Monoclinic Cu8Ti3 from first principles

Cu8Ti3 was modelled from Cu8Al3 (C2/m) by replacing Al by Ti.

How was it computed?
We optimised the atoms and lattice with plane-wave r2SCAN in VASP, keeping the symmetry. We then ran TM (VASP) on the result. For comparison we relaxed it with PBEsol (VASP) and the machine-learned potential SevenNet-0.

Computing times, on virtual CPUs of a shared Intel Xeon server
Method | k-points | One run
r2SCAN (VASP) | 10×10×4 | 19 min on 16 CPUs
PBEsol (VASP) | 10×10×4 | 5.1 min on 16 CPUs
TM (VASP) | 10×10×4 | 19 min on 16 CPUs
SevenNet-0 | n/a | under 1 s on 1 CPU
One run is the wall time to compute the 11-atom cell from scratch, at fixed geometry with those k-points, plus any analysis of its bands, orbitals and charges, which differs between methods.

r2SCAN tends to overstate a metal's moments. TM is Tao and Mo's meta-GGA, which comes from an expansion of the density matrix. The density of states is a broadened average over interpolated bands, and can be 20% or more from the value at the Fermi level itself. The spins were started parallel, and another order may lie lower.

Where are the atoms?
The crystal is monoclinic (C2/m). Its primitive cell in extended XYZ format, in Å:
11
Lattice="3.9922 -1.9018 -0.183 3.9922 1.9018 -0.183 -2.6144 0 9.4186" pbc="T T T"
Ti 0 0 0
Ti -0.857 0 5.987
Ti 6.227 0 3.066
Cu 0.642 0 2.513
Cu 4.728 0 6.54
Cu -0.171 0 8.471
Cu 5.541 0 0.582
Cu 1.484 0 4.98
Cu 3.886 0 4.073
Cu 3.105 0 1.539
Cu 2.264 0 7.513

What is known of its stability?
At 0 K, SevenNet-0 finds no imaginary vibration in a supercell of 44 atoms.

What does the calculation predict?
Property | r2SCAN | PBEsol | SevenNet-0 | TM
Formation energy (eV/atom) | −0.055 | −0.058 | −0.096 | n/a
Spin moment per atom (μB) | 0.12 | 0.06 | n/a | 0.08
Volume per atom (Å³) | 12.84 | 12.61 | 13.03 | n/a
Bulk modulus (GPa) | n/a | n/a | 88 | n/a
Density of states within 0.4 eV of E_F (states/eV per atom) | 0.60 | 0.72 | n/a | 0.68

It has no band gap in r2SCAN, and the states at the Fermi level are mainly Ti d and Cu d.